Tetragonal Ba4Zn6TlSiSn8 from first principles

This crystal was derived from Ba2Zn3GaSn4 (P-4m2) by replacing 50% of the Ga by Tl in an ordered pattern, then replacing Ga by Si.

r2SCAN: meta-GGA DFT, gave the structure
PBEsol: plane-wave DFT, relaxed for itself
PET-OMat-S: machine-learned potential, relaxed for itself

Computing times, on virtual CPUs of a shared AMD EPYC server
Method | k-points | One run
r2SCAN | 5×5×5 | 2.3 min on 2 CPUs
PBEsol | 5×5×5 | 2.3 min on 1 CPU
r2SCAN+SOC | 5×5×5 | 1.9 min on 8 CPUs
HSE06 | 5×5×5 | 84 s on 16 CPUs
HSE03 | 5×5×5 | 72 s on 16 CPUs
PET-OMat-S | n/a | under 1 s on 1 CPU
One run is the wall time to compute the 20-atom cell from scratch, at fixed geometry with those k-points, plus any analysis of its bands, orbitals and charges, which differs between methods.

The density of states is a broadened average over interpolated bands, and can be 20% or more from the value at the Fermi level itself.

The crystal is tetragonal (I-42m). Its primitive cell in POSCAR format:
Ba4Zn6TlSiSn8
1.0
-4.9125 4.9125 0
-4.9125 -4.9125 0
4.9125 0 11.0231
Zn Tl Si Sn Ba
6 1 1 8 4
Direct
0 0 0
0.5 0.5 0
0.5568 0.0568 0.6276
0.0708 0.5708 0.6276
0.9292 0.9432 0.3724
0.4432 0.4292 0.3724
0 0.5 0
0.5 0 0
0.2472 0.7472 0.4945
0.7528 0.2528 0.5055
0.25 0.25 0.5
0.75 0.75 0.5
0.6697 0.1697 0.8709
0.2013 0.7013 0.8709
0.7987 0.8303 0.1291
0.3303 0.2987 0.1291
0.3712 0.8712 0.247
0.8758 0.3758 0.247
0.1242 0.1288 0.753
0.6288 0.6242 0.753

At 0 K, PET-OMat-S finds no imaginary vibration in a supercell of 80 atoms.

Method | Formation energy (eV/atom) | Volume per atom (Å³) | Bulk modulus (GPa) | Density of states within 0.4 eV of E_F (states/eV per atom)
r2SCAN | −0.401 | 26.60 | n/a | 0.25
PBEsol | −0.398 | 25.69 | n/a | 0.28
PET-OMat-S | −0.361 | 27.55 | 40 | n/a

It has no band gap in r2SCAN, and the states at the Fermi level are mainly Sn p. It has none in HSE06 or HSE03 either. With 6×6×6 k-points in place of 5×5×5, r2SCAN gives a density of states within 0.4 eV of E_F of 0.29 states/eV per atom.